Relaxed structures: TaMoSi

Films of TaMoSi with (010) faces were cut to different thicknesses. Each has the bulk's composition, and bare surfaces. Indices refer to the conventional cell of the ordered crystal (Ima2). On the tetragonal axes of the simpler crystal in which Mo and Ta aren't told apart, (010) is of the type {100}. The in-plane lattice was held at the bulk's, and all atoms relaxed.

TaMoSi (Ima2), relaxed in PBEsol:
{"group": "Ima2", "cell": {"a": 4.994, "b": 6.019, "c": 6.004}, "sites": [["Mo", "4b", 0.25, 0.1727, 0.3228], ["Si", "4a", 0, 0, 0.6508], ["Ta", "4b", 0.25, 0.6521, 0.5004]]}

The (010) surface of TaMoSi (Ima2), 6.0 Å film, relaxed in r2SCAN:
12
Lattice="6.0385 0 0 0 5.009 0 0 0 18.0894" pbc="T T F"
Ta 2.807 1.252 6.8
Mo 1.223 3.757 6.825
Si 5.123 0.03 7.33
Si 5.123 2.475 7.33
Mo 1.141 1.252 8.643
Ta 3.014 3.757 8.572
Mo 4.16 1.252 9.446
Ta 6.033 3.757 9.517
Si 2.104 0.03 10.759
Si 2.104 2.475 10.759
Ta 5.826 1.252 11.29
Mo 4.242 3.757 11.265

The (010) surface of TaMoSi (Ima2), 6.0 Å film, relaxed in PBEsol:
12
Lattice="6.004 0 0 0 4.9935 0 0 0 18.0894" pbc="T T F"
Ta 2.77 1.248 6.816
Mo 1.227 3.745 6.858
Si 5.095 0.029 7.315
Si 5.095 2.468 7.315
Ta 3.013 3.745 8.598
Mo 1.124 1.248 8.667
Mo 4.126 1.248 9.422
Ta 0.011 3.745 9.491
Si 2.093 0.029 10.774
Si 2.093 2.468 10.774
Mo 4.229 3.745 11.231
Ta 5.772 1.248 11.274

The (010) surface of TaMoSi (Ima2), 9.0 Å film, relaxed in r2SCAN:
18
Lattice="6.0385 0 0 0 5.009 0 0 0 21.0989" pbc="T T F"
Ta 2.845 1.252 6.813
Mo 1.184 3.757 6.841
Si 5.125 0.038 7.326
Si 5.125 2.466 7.326
Ta 3.087 3.757 8.496
Mo 1.054 1.252 8.59
Mo 4.163 1.252 9.48
Ta 5.982 3.757 9.531
Si 2.098 0 10.549
Si 2.098 2.504 10.549
Ta 5.982 1.252 11.568
Mo 4.163 3.757 11.619
Mo 1.054 3.757 12.509
Ta 3.087 1.252 12.603
Si 5.125 2.543 13.773
Si 5.125 4.971 13.773
Mo 1.184 1.252 14.258
Ta 2.845 3.757 14.286

The (010) surface of TaMoSi (Ima2), 9.0 Å film, relaxed in PBEsol:
18
Lattice="6.004 0 0 0 4.9935 0 0 0 21.0989" pbc="T T F"
Ta 2.813 1.248 6.828
Mo 1.179 3.745 6.872
Si 5.095 0.039 7.326
Si 5.095 2.457 7.326
Ta 3.079 3.745 8.509
Mo 1.048 1.248 8.602
Mo 4.148 1.248 9.487
Ta 5.943 3.745 9.533
Si 2.09 0 10.549
Si 2.09 2.497 10.549
Ta 5.943 1.248 11.566
Mo 4.148 3.745 11.612
Mo 1.048 3.745 12.497
Ta 3.079 1.248 12.59
Si 5.095 2.536 13.773
Si 5.095 4.954 13.773
Mo 1.179 1.248 14.227
Ta 2.813 3.745 14.271

The (010) surface of TaMoSi (Ima2), 12.0 Å film, relaxed in r2SCAN:
24
Lattice="6.0385 0 0 0 5.009 0 0 0 24.1085" pbc="T T F"
Ta 2.835 1.252 6.811
Mo 1.188 3.757 6.861
Si 5.122 0.042 7.313
Si 5.122 2.462 7.313
Ta 3.088 3.757 8.497
Mo 1.044 1.252 8.607
Mo 4.134 1.252 9.448
Ta 5.994 3.757 9.522
Si 2.11 2.512 10.558
Si 2.11 5.002 10.558
Ta 0.002 1.252 11.465
Mo 4.112 3.757 11.568
Mo 1.092 3.757 12.54
Ta 3.021 1.252 12.644
Si 5.129 2.512 13.551
Si 5.129 5.002 13.551
Ta 2.974 3.757 14.587
Mo 1.115 1.252 14.66
Mo 4.063 1.252 15.501
Ta 0.068 3.757 15.612
Si 2.103 0.042 16.795
Si 2.103 2.462 16.795
Mo 4.207 3.757 17.248
Ta 5.854 1.252 17.298

The (010) surface of TaMoSi (Ima2), 12.0 Å film, relaxed in PBEsol:
24
Lattice="6.004 0 0 0 4.9935 0 0 0 24.1085" pbc="T T F"
Ta 2.803 1.248 6.833
Mo 1.185 3.745 6.894
Si 5.092 0.043 7.321
Si 5.092 2.454 7.321
Ta 3.077 3.745 8.517
Mo 1.037 1.248 8.627
Mo 4.113 1.248 9.459
Ta 5.96 3.745 9.527
Si 2.1 2.503 10.567
Si 2.1 4.987 10.567
Ta 5.997 1.248 11.459
Mo 4.096 3.745 11.566
Mo 1.094 3.745 12.543
Ta 2.995 1.248 12.649
Si 5.102 2.503 13.542
Si 5.102 4.987 13.542
Mo 1.111 1.248 14.649
Ta 2.958 3.745 14.582
Mo 4.039 1.248 15.482
Ta 0.075 3.745 15.592
Si 2.09 0.043 16.788
Si 2.09 2.454 16.788
Mo 4.187 3.745 17.215
Ta 5.805 1.248 17.276
